Relaxed structures: Co2HfSi2

Biaxial strain was applied to Co2HfSi2 in the (100) plane. Positive strain is tensile. The atoms and the rest of the lattice relaxed, so that the only stress is the imposed one.

Co2HfSi2 (I4/mmm), relaxed in BLYP (VASP):
{"group": "I4/mmm", "cell": {"a": 3.784, "c": 9.701}, "sites": [["Co", "4d", 0, 0.5, 0.25], ["Hf", "2a", 0, 0, 0], ["Si", "4e", 0, 0, 0.3786]]}

Co2HfSi2 (I4/mmm), relaxed in r2SCAN-L (VASP):
{"group": "I4/mmm", "cell": {"a": 3.704, "c": 9.566}, "sites": [["Co", "4d", 0, 0.5, 0.25], ["Hf", "2a", 0, 0, 0], ["Si", "4e", 0, 0, 0.3794]]}

Co2HfSi2 (I4/mmm), -3% biaxial strain in the (100) plane, relaxed in r2SCAN (our DFT code):
{"group": "Immm", "cell": {"a": 3.587, "b": 3.788, "c": 9.268}, "sites": [["Co", "4j", 0, 0.5, 0.2544], ["Hf", "2a", 0, 0, 0], ["Si", "4i", 0, 0, 0.3779]]}

Co2HfSi2 (I4/mmm), -3% biaxial strain in the (100) plane, relaxed in PBEsol (our DFT code):
{"group": "Immm", "cell": {"a": 3.578, "b": 3.786, "c": 9.248}, "sites": [["Co", "4j", 0, 0.5, 0.2547], ["Hf", "2a", 0, 0, 0], ["Si", "4i", 0, 0, 0.3779]]}

Co2HfSi2 (I4/mmm), -3% biaxial strain in the (100) plane, relaxed in BLYP (VASP):
{"group": "Immm", "cell": {"a": 3.671, "b": 3.884, "c": 9.41}, "sites": [["Co", "4j", 0, 0.5, 0.2548], ["Hf", "2a", 0, 0, 0], ["Si", "4i", 0, 0, 0.378]]}

Co2HfSi2 (I4/mmm), -3% biaxial strain in the (100) plane, relaxed in r2SCAN+SOC (our DFT code):
{"group": "Immm", "cell": {"a": 3.587, "b": 3.788, "c": 9.265}, "sites": [["Co", "4j", 0, 0.5, 0.2544], ["Hf", "2a", 0, 0, 0], ["Si", "4i", 0, 0, 0.3779]]}

Co2HfSi2 (I4/mmm), -3% biaxial strain in the (100) plane, relaxed in HSE06 (our DFT code):
{"group": "Immm", "cell": {"a": 3.586, "b": 3.781, "c": 9.208}, "sites": [["Co", "4j", 0, 0.5, 0.2541], ["Hf", "2a", 0, 0, 0], ["Si", "4i", 0, 0, 0.3765]]}

Co2HfSi2 (I4/mmm), -1.5% biaxial strain in the (100) plane, relaxed in r2SCAN (our DFT code):
{"group": "Immm", "cell": {"a": 3.643, "b": 3.742, "c": 9.412}, "sites": [["Co", "4j", 0, 0.5, 0.2521], ["Hf", "2a", 0, 0, 0], ["Si", "4i", 0, 0, 0.3782]]}

Co2HfSi2 (I4/mmm), -1.5% biaxial strain in the (100) plane, relaxed in PBEsol (our DFT code):
{"group": "Immm", "cell": {"a": 3.634, "b": 3.737, "c": 9.391}, "sites": [["Co", "4j", 0, 0.5, 0.2523], ["Hf", "2a", 0, 0, 0], ["Si", "4i", 0, 0, 0.3783]]}

Co2HfSi2 (I4/mmm), -1.5% biaxial strain in the (100) plane, relaxed in BLYP (VASP):
{"group": "Immm", "cell": {"a": 3.727, "b": 3.832, "c": 9.556}, "sites": [["Co", "4j", 0, 0.5, 0.2523], ["Hf", "2a", 0, 0, 0], ["Si", "4i", 0, 0, 0.3784]]}

Co2HfSi2 (I4/mmm), -1.5% biaxial strain in the (100) plane, relaxed in r2SCAN+SOC (our DFT code):
{"group": "Immm", "cell": {"a": 3.642, "b": 3.742, "c": 9.409}, "sites": [["Co", "4j", 0, 0.5, 0.2522], ["Hf", "2a", 0, 0, 0], ["Si", "4i", 0, 0, 0.3782]]}

Co2HfSi2 (I4/mmm), -1.5% biaxial strain in the (100) plane, relaxed in HSE06 (our DFT code):
{"group": "Immm", "cell": {"a": 3.642, "b": 3.74, "c": 9.35}, "sites": [["Co", "4j", 0, 0.5, 0.252], ["Hf", "2a", 0, 0, 0], ["Si", "4i", 0, 0, 0.3766]]}

Co2HfSi2 (I4/mmm), +1.5% biaxial strain in the (100) plane, relaxed in r2SCAN (our DFT code):
{"group": "Immm", "cell": {"a": 3.655, "b": 3.754, "c": 9.698}, "sites": [["Co", "4j", 0, 0.5, 0.2521], ["Hf", "2a", 0, 0, 0], ["Si", "4i", 0, 0, 0.3784]]}

Co2HfSi2 (I4/mmm), +1.5% biaxial strain in the (100) plane, relaxed in PBEsol (our DFT code):
{"group": "Immm", "cell": {"a": 3.642, "b": 3.744, "c": 9.677}, "sites": [["Co", "4j", 0, 0.5, 0.2522], ["Hf", "2a", 0, 0, 0], ["Si", "4i", 0, 0, 0.3787]]}

Co2HfSi2 (I4/mmm), +1.5% biaxial strain in the (100) plane, relaxed in BLYP (VASP):
{"group": "Immm", "cell": {"a": 3.737, "b": 3.841, "c": 9.847}, "sites": [["Co", "4j", 0, 0.5, 0.2522], ["Hf", "2a", 0, 0, 0], ["Si", "4i", 0, 0, 0.3788]]}

Co2HfSi2 (I4/mmm), +1.5% biaxial strain in the (100) plane, relaxed in r2SCAN+SOC (our DFT code):
{"group": "Immm", "cell": {"a": 3.655, "b": 3.753, "c": 9.695}, "sites": [["Co", "4j", 0, 0.5, 0.2521], ["Hf", "2a", 0, 0, 0], ["Si", "4i", 0, 0, 0.3784]]}

Co2HfSi2 (I4/mmm), +1.5% biaxial strain in the (100) plane, relaxed in HSE06 (our DFT code):
{"group": "Immm", "cell": {"a": 3.657, "b": 3.752, "c": 9.635}, "sites": [["Co", "4j", 0, 0.5, 0.2519], ["Hf", "2a", 0, 0, 0], ["Si", "4i", 0, 0, 0.3766]]}

Co2HfSi2 (I4/mmm), +3% biaxial strain in the (100) plane, relaxed in r2SCAN (our DFT code):
{"group": "Immm", "cell": {"a": 3.613, "b": 3.809, "c": 9.842}, "sites": [["Co", "4j", 0, 0.5, 0.2541], ["Hf", "2a", 0, 0, 0], ["Si", "4i", 0, 0, 0.3783]]}

Co2HfSi2 (I4/mmm), +3% biaxial strain in the (100) plane, relaxed in PBEsol (our DFT code):
{"group": "Immm", "cell": {"a": 3.596, "b": 3.8, "c": 9.82}, "sites": [["Co", "4j", 0, 0.5, 0.2545], ["Hf", "2a", 0, 0, 0], ["Si", "4i", 0, 0, 0.3788]]}

Co2HfSi2 (I4/mmm), +3% biaxial strain in the (100) plane, relaxed in BLYP (VASP):
{"group": "Immm", "cell": {"a": 3.692, "b": 3.898, "c": 9.993}, "sites": [["Co", "4j", 0, 0.5, 0.2544], ["Hf", "2a", 0, 0, 0], ["Si", "4i", 0, 0, 0.3788]]}

Co2HfSi2 (I4/mmm), +3% biaxial strain in the (100) plane, relaxed in r2SCAN+SOC (our DFT code):
{"group": "Immm", "cell": {"a": 3.612, "b": 3.809, "c": 9.839}, "sites": [["Co", "4j", 0, 0.5, 0.2541], ["Hf", "2a", 0, 0, 0], ["Si", "4i", 0, 0, 0.3784]]}

Co2HfSi2 (I4/mmm), +3% biaxial strain in the (100) plane, relaxed in r2SCAN-L (VASP):
{"group": "Immm", "cell": {"a": 3.613, "b": 3.815, "c": 9.853}, "sites": [["Co", "4j", 0, 0.5, 0.2546], ["Hf", "2a", 0, 0, 0], ["Si", "4i", 0, 0, 0.3796]]}

Co2HfSi2 (I4/mmm), +3% biaxial strain in the (100) plane, relaxed in HSE06 (our DFT code):
{"group": "Immm", "cell": {"a": 3.618, "b": 3.808, "c": 9.777}, "sites": [["Co", "4j", 0, 0.5, 0.2538], ["Hf", "2a", 0, 0, 0], ["Si", "4i", 0, 0, 0.3765]]}

Co2HfSi2 (I4/mmm), +3% biaxial strain in the (100) plane, other dimensions held, relaxed in r2SCAN (our DFT code):
{"group": "Immm", "cell": {"a": 3.698, "b": 3.809, "c": 9.842}, "sites": [["Co", "4j", 0, 0.5, 0.2523], ["Hf", "2a", 0, 0, 0], ["Si", "4i", 0, 0, 0.3777]]}

Co2HfSi2 (I4/mmm), +3% biaxial strain in the (100) plane, other dimensions held, relaxed in PBEsol (our DFT code):
{"group": "Immm", "cell": {"a": 3.689, "b": 3.8, "c": 9.82}, "sites": [["Co", "4j", 0, 0.5, 0.2524], ["Hf", "2a", 0, 0, 0], ["Si", "4i", 0, 0, 0.378]]}

Co2HfSi2 (I4/mmm), +3% biaxial strain in the (100) plane, other dimensions held, relaxed in BLYP (VASP):
{"group": "Immm", "cell": {"a": 3.784, "b": 3.898, "c": 9.993}, "sites": [["Co", "4j", 0, 0.5, 0.2524], ["Hf", "2a", 0, 0, 0], ["Si", "4i", 0, 0, 0.3781]]}

Co2HfSi2 (I4/mmm), +3% biaxial strain in the (100) plane, other dimensions held, relaxed in r2SCAN+SOC (our DFT code):
{"group": "Immm", "cell": {"a": 3.698, "b": 3.809, "c": 9.839}, "sites": [["Co", "4j", 0, 0.5, 0.2523], ["Hf", "2a", 0, 0, 0], ["Si", "4i", 0, 0, 0.3778]]}

Co2HfSi2 (I4/mmm), +3% biaxial strain in the (100) plane, other dimensions held, relaxed in HSE06 (our DFT code):
{"group": "Immm", "cell": {"a": 3.697, "b": 3.808, "c": 9.777}, "sites": [["Co", "4j", 0, 0.5, 0.2521], ["Hf", "2a", 0, 0, 0], ["Si", "4i", 0, 0, 0.3759]]}
